Relaxed structures: LaY5Al4

Films of LaY5Al4 with (110) faces were cut to different thicknesses. Each has the bulk's composition, and bare surfaces. Indices refer to the conventional cell of the ordered crystal (P4/mmm). The in-plane lattice was held at the bulk's, and all atoms relaxed.

The (110) surface of LaY5Al4 (P4/mmm), 5.0 Å film, relaxed in r2SCAN:
20
Lattice="20.159 0 0 0 5.0713 0 0 0 15.5083" pbc="T T F"
Y 6.469 0 6.064
Y 13.69 0 6.064
Y 10.079 0 6.326
Y 2.876 0 6.476
Y 17.283 0 6.476
Al 4.83 2.536 6.724
Al 15.329 2.536 6.724
La 0 2.536 6.808
Al 8.098 2.536 6.78
Al 12.061 2.536 6.78
La 0 0 8.7
Al 8.098 0 8.729
Al 12.061 0 8.729
Al 4.83 0 8.784
Al 15.329 0 8.784
Y 2.876 2.536 9.032
Y 17.283 2.536 9.032
Y 10.079 2.536 9.183
Y 6.469 2.536 9.444
Y 13.69 2.536 9.444

The (110) surface of LaY5Al4 (P4/mmm), 5.0 Å film, relaxed in PBEsol:
20
Lattice="19.6359 0 0 0 5.0166 0 0 0 15.5083" pbc="T T F"
Y 6.273 0 6.046
Y 13.363 0 6.046
Y 9.818 0 6.343
Y 2.748 0 6.472
Y 16.888 0 6.472
La 0 2.508 6.823
Al 4.697 2.508 6.762
Al 7.85 2.508 6.794
Al 11.786 2.508 6.794
Al 14.939 2.508 6.762
La 0 0 8.685
Al 4.697 0 8.746
Al 7.85 0 8.714
Al 11.786 0 8.714
Al 14.939 0 8.746
Y 2.748 2.508 9.036
Y 16.888 2.508 9.036
Y 9.818 2.508 9.165
Y 6.273 2.508 9.462
Y 13.363 2.508 9.462

The (110) surface of LaY5Al4 (P4/mmm), 7.5 Å film, relaxed in r2SCAN (doubtful: the cell's symmetry or starting geometry may have kept it from a lower structure):
30
Lattice="20.159 0 0 0 5.0713 0 0 0 18.0166" pbc="T T F"
Y 10.079 0 6.328
Y 6.44 0 6.416
Y 13.719 0 6.416
Al 4.551 2.536 6.496
Al 8.269 2.536 6.484
Al 11.89 2.536 6.484
Al 15.608 2.536 6.496
Y 2.815 0 6.555
Y 17.344 0 6.555
La 0 2.536 6.567
La 0 0 9.008
Al 4.56 0 9.008
Al 8.27 0 9.008
Al 11.889 0 9.008
Al 15.599 0 9.008
Y 2.566 2.536 9.008
Y 6.373 2.536 9.008
Y 10.079 2.536 9.008
Y 13.786 2.536 9.008
Y 17.593 2.536 9.008
La 0 2.536 11.45
Y 2.815 0 11.462
Y 17.344 0 11.462
Al 4.551 2.536 11.521
Al 8.269 2.536 11.532
Al 11.89 2.536 11.532
Al 15.608 2.536 11.521
Y 6.44 0 11.601
Y 13.719 0 11.601
Y 10.079 0 11.689

The (110) surface of LaY5Al4 (P4/mmm), 7.5 Å film, relaxed in PBEsol (doubtful: the cell's symmetry or starting geometry may have kept it from a lower structure):
30
Lattice="19.6359 0 0 0 5.0166 0 0 0 18.0166" pbc="T T F"
Y 9.818 0 6.336
Y 6.257 0 6.449
Y 13.379 0 6.449
Al 4.409 2.508 6.534
Al 8.048 2.508 6.504
Al 11.588 2.508 6.504
Al 15.227 2.508 6.534
Y 2.677 0 6.604
Y 16.959 0 6.604
La 0 2.508 6.587
La 0 0 9.008
Al 4.418 0 9.008
Al 8.06 0 9.008
Al 11.576 0 9.008
Al 15.218 0 9.008
Y 2.445 2.508 9.008
Y 6.198 2.508 9.008
Y 9.818 2.508 9.008
Y 13.438 2.508 9.008
Y 17.19 2.508 9.008
Y 2.677 0 11.412
Y 16.959 0 11.412
La 0 2.508 11.43
Al 4.409 2.508 11.483
Al 8.048 2.508 11.512
Al 11.588 2.508 11.512
Al 15.227 2.508 11.483
Y 6.257 0 11.567
Y 13.379 0 11.567
Y 9.818 0 11.681
